Monoclinic Pb4SOSeTe from first principles

Pb4SOSeTe was derived from Ge4S2SeTe (Pm; itself made from GeSe by substitution) by replacing 50% of the S by O in an ordered pattern, then replacing Ge by Pb.

We optimised the atoms and lattice with plane-wave rVV10 in our DFT code, keeping the symmetry. We then ran the hybrid HSE06@PBE (GPAW) and r2SCAN+rVV10 (VASP) on the result.

Computing times, on virtual CPUs of a shared Intel Xeon (Granite Rapids) server
Method | k-points | One run
rVV10 (our DFT code) | 4×6×2 | 1.9 min on 1 CPU
r2SCAN+rVV10 (VASP) | 4×6×2 | not given
HSE06@PBE (GPAW) | 3×3×1 | not given
One run is the wall time to compute the 8-atom cell from scratch, at fixed geometry with those k-points, plus any analysis of its bands, orbitals and charges, which differs between methods.

An atom moved by 1.1 Å as the cell relaxed, so its bonds may not be those that it was built with. The cell's proportions changed by 41% as it relaxed. The HSE06@PBE k-mesh misses a band edge, which was reached by a step of 0.43 eV along the rVV10 bands. Spin-orbit coupling is left out of the properties listed below, though the crystal holds Pb and Te. The formation energy's elemental references include the S8 molecule. The geometry comes from the rVV10 functional, which tends to make lattice constants too large, by up to about 3%.

The crystal is monoclinic (Pm). Its primitive cell in POSCAR format:
Pb4SOSeTe
1.0
4.3864 0 -0.615
0 4.2966 0
-1.2587 0 12.9082
O S Pb Se Te
1 1 4 1 1
Direct
0.5728 0.5 0.8261
0.8451 0 0.6316
0.0311 0.5 0.1509
0.8129 0 0.8711
0.7008 0 0.4111
0.3578 0.5 0.6507
0.1873 0.5 0.3806
0.4921 0 0.0779

Band gap (eV): rVV10 gives 0.88, HSE06@PBE gives 1.30, r2SCAN+rVV10 gives 1.15
Formation energy (eV/atom): rVV10 gives −0.618
Volume per atom (Å³): rVV10 gives 29.99

In rVV10 the gap is nearly direct; the valence edge is mainly Te p, Se p and Pb s.